Computed properties of Au3Cu3Sn2 (Amm2)

The starting structure is that of Cu3Sn (P6_3/mmc), with half of the Cu replaced by Au in one ordered arrangement.

Method
PBEsol: plane-wave DFT (VASP), gave the structure
PET-OMat-S: machine-learned potential, relaxed for itself

Computing times, on virtual CPUs of a shared server
Method | k-points | One run
PBEsol (VASP) | 8×7×7 | 3.5 min on 4 CPUs
PET-OMat-S | n/a | under 1 s on 1 CPU
One run is the wall time to compute the 8-atom cell from scratch, at fixed geometry with those k-points, plus any analysis of its bands, orbitals and charges, which differs between methods.

The density of states is a broadened average over interpolated bands, and can be 20% or more from the value at the Fermi level itself. The k-mesh alone can make changes of about 3% in the density of states, so its trend here is hardly resolved.

Structure
The crystal is orthorhombic (Amm2). Its primitive cell in fractional coordinates:
a, b, c = 4.401, 5.796, 5.796 Å; α, β, γ = 63.4°, 90°, 90°
Cu 0.5 0.1239 0.7059
Cu 0 0.8422 0.8422
Cu 0.5 0.7059 0.1239
Sn 0.5 0.6713 0.6713
Sn 0 0.3398 0.3398
Au 0 0.3144 0.8259
Au 0.5 0.1765 0.1765
Au 0 0.8259 0.3144

Stability
At 0 K, PET-OMat-S finds it unstable against strain.

Properties
Property | Method and value
Formation energy (eV/atom) | PBEsol gives −0.027, PET-OMat-S gives −0.019
Volume per atom (Å³) | PBEsol gives 16.52, PET-OMat-S gives 17.51
Density of states at E_F (states/eV per atom) | PBEsol gives 0.27

It has no band gap in PBEsol.